Orthorhombic Y3Si from first principles

The starting structure is a calculated one from the Open Quantum Materials Database.

We optimised the atoms and lattice with plane-wave r2SCAN in our DFT code, keeping the symmetry. We then ran the hybrid HSE06 (our DFT code) on the result. For comparison we relaxed it with PBEsol (our DFT code) and the machine-learned potential SevenNet-l3i5.

Computing times, on virtual CPUs of a shared AMD EPYC server
Method | k-points | One run
r2SCAN (our DFT code) | 4×4×5 | 2 min on 1 CPU
r2SCAN (VASP) | 4×4×5 | not given
PBEsol (our DFT code) | 4×4×5 | 71 s on 1 CPU
r2SCAN+SOC (our DFT code) | 4×4×5 | 61 s on 4 CPUs
mBEEF (VASP) | 4×4×5 | not given
HSE06 (our DFT code) | 4×4×5 | 58 s on 8 CPUs
HSE12s (our DFT code) | 4×4×5 | 53 s on 8 CPUs
SevenNet-l3i5 | n/a | under 1 s on 1 CPU
One run is the wall time to compute the 16-atom cell from scratch, at fixed geometry with those k-points, plus any analysis of its bands, orbitals and charges, which differs between methods.

HSE06 tends to make a metal's bands too wide and its moments too large, so a GGA is often nearer to measurement. The density of states is a broadened average over interpolated bands, and can be 20% or more from the value at the Fermi level itself.

The crystal is orthorhombic, Pnma (No. 62), with a = 7.721 Å, b = 9.198 Å, c = 6.319 Å. Its sites are Si 4c (0.122, 3/4, 0.438); Y 4c (0.032, 1/4, 0.129), 8d (0.175, 0.057, 0.653).

Property | r2SCAN | HSE06 | PBEsol | SevenNet-l3i5
Formation energy (eV/atom) | −0.493 | n/a | −0.458 | −0.461
Volume per atom (Å³) | 28.04 | n/a | 26.68 | 27.53
Bulk modulus (GPa) | n/a | n/a | 58 | 57
Density of states within 0.4 eV of E_F (states/eV per atom) | 1.10 | 0.85 | 1.24 | n/a
Shear modulus (GPa) | n/a | n/a | 31 | 20
Debye temperature from elasticity (K) | n/a | n/a | 287 | 233
Highest phonon at Γ (cm⁻¹) | n/a | n/a | 284 | 265

It has no band gap in r2SCAN, and the states at the Fermi level are mainly Y d. It has none in HSE06 or HSE12s either.

At 0 K, PBEsol finds no imaginary vibration at the zone centre.